Monoclinic Pb8Mg2S4TeSe5 from first principles

This crystal was built from Pb4HgS2Te3 (R3m; itself made from PbTe by substitution) by replacing Hg by Mg, then replacing 83.3% of the Te by Se in an ordered pattern.

LDA: plane-wave DFT (VASP), gave the structure
MACE-MPA-0: machine-learned potential, relaxed for itself

Computing times, on virtual CPUs of a shared server
Method | k-points | One run
LDA (VASP) | 5×3×1 | 8.3 min on 1 CPU
MACE-MPA-0 | n/a | under 1 s on 1 CPU
One run is the wall time to compute the 20-atom cell from scratch, at fixed geometry with those k-points, plus any analysis of its bands, orbitals and charges, which differs between methods.

The formation energy's elemental references include the S8 molecule.

The crystal is monoclinic (Pm). Its primitive cell in POSCAR format:
Pb8Mg2S4TeSe5
1.0
-2.0743 -3.5928 0
-6.2056 3.5828 0.0056
2.0802 -1.201 -17.1283
S Se Te Mg Pb
4 5 1 2 8
Direct
0 0.0012 0.0082
0.5 0.5028 0.0111
0 0.7935 0.3767
0.5 0.2925 0.372
0.5 0.9039 0.2166
0 0.4051 0.2162
0 0.1964 0.5866
0.5 0.1039 0.8103
0 0.5992 0.8014
0.5 0.6976 0.5894
0 0.0974 0.3006
0.5 0.6046 0.3026
0 0.7035 0.1098
0.5 0.2049 0.1098
0.5 0.0028 0.4797
0 0.4825 0.476
0 0.9091 0.7052
0.5 0.3886 0.6994
0 0.3076 0.9153
0.5 0.8029 0.9129

At 0 K, MACE-MPA-0 finds no imaginary vibration in a supercell of 40 atoms.

Formation energy (eV/atom): LDA gives −0.672, MACE-MPA-0 gives −0.653
Volume per atom (Å³): LDA gives 25.46, MACE-MPA-0 gives 27.55
Bulk modulus (GPa): MACE-MPA-0 gives 47

It has no band gap in LDA. mBJ in the program VASP has no result, as it failed a test of convergence.